Relaxed structures: HfPt2S2Se4

In HfPt2S2Se4, every Hf atom was replaced by Ti, Zr or Nb. Each began in the structure of HfPt2S2Se4, and the atoms and the lattice relaxed within its symmetry.

TiPt2S2Se4 (P3m1), relaxed in rVV10:
{"group": "P3m1", "cell": {"a": 3.693, "c": 16.445}, "sites": [["Pt", "1a", 0, 0, 0.0034], ["Pt", "1a", 0, 0, 0.3381], ["S", "1b", "1/3", "2/3", 0.4132], ["S", "1c", "2/3", "1/3", 0.5786], ["Se", "1b", "1/3", "2/3", 0.0877], ["Se", "1b", "1/3", "2/3", 0.7498], ["Se", "1c", "2/3", "1/3", 0.2554], ["Se", "1c", "2/3", "1/3", 0.9191], ["Ti", "1a", 0, 0, 0.6548]]}

ZrPt2S2Se4 (P3m1), relaxed in rVV10:
{"group": "P3m1", "cell": {"a": 3.759, "c": 16.542}, "sites": [["Pt", "1a", 0, 0, 0.01], ["Pt", "1a", 0, 0, 0.3316], ["S", "1b", "1/3", "2/3", 0.4045], ["S", "1c", "2/3", "1/3", 0.571], ["Se", "1b", "1/3", "2/3", 0.0914], ["Se", "1b", "1/3", "2/3", 0.7561], ["Se", "1c", "2/3", "1/3", 0.2518], ["Se", "1c", "2/3", "1/3", 0.9281], ["Zr", "1a", 0, 0, 0.6555]]}

NbPt2S2Se4 (P3m1), relaxed in rVV10:
{"group": "P3m1", "cell": {"a": 3.671, "c": 16.847}, "sites": [["Nb", "1a", 0, 0, 0.6545], ["Pt", "1a", 0, 0, 0.0056], ["Pt", "1a", 0, 0, 0.3378], ["S", "1b", "1/3", "2/3", 0.4117], ["S", "1c", "2/3", "1/3", 0.571], ["Se", "1b", "1/3", "2/3", 0.0886], ["Se", "1b", "1/3", "2/3", 0.752], ["Se", "1c", "2/3", "1/3", 0.2562], ["Se", "1c", "2/3", "1/3", 0.9224]]}

TiPt2S2Se4 (P3m1), held on the lattice of HfPt2S2Se4, relaxed in rVV10:
{"group": "P3m1", "cell": {"a": 3.748, "c": 16.663}, "sites": [["Pt", "1a", 0, 0, 0.0041], ["Pt", "1a", 0, 0, 0.3367], ["S", "1b", "1/3", "2/3", 0.4096], ["S", "1c", "2/3", "1/3", 0.5817], ["Se", "1b", "1/3", "2/3", 0.0858], ["Se", "1b", "1/3", "2/3", 0.7483], ["Se", "1c", "2/3", "1/3", 0.2566], ["Se", "1c", "2/3", "1/3", 0.9222], ["Ti", "1a", 0, 0, 0.6551]]}
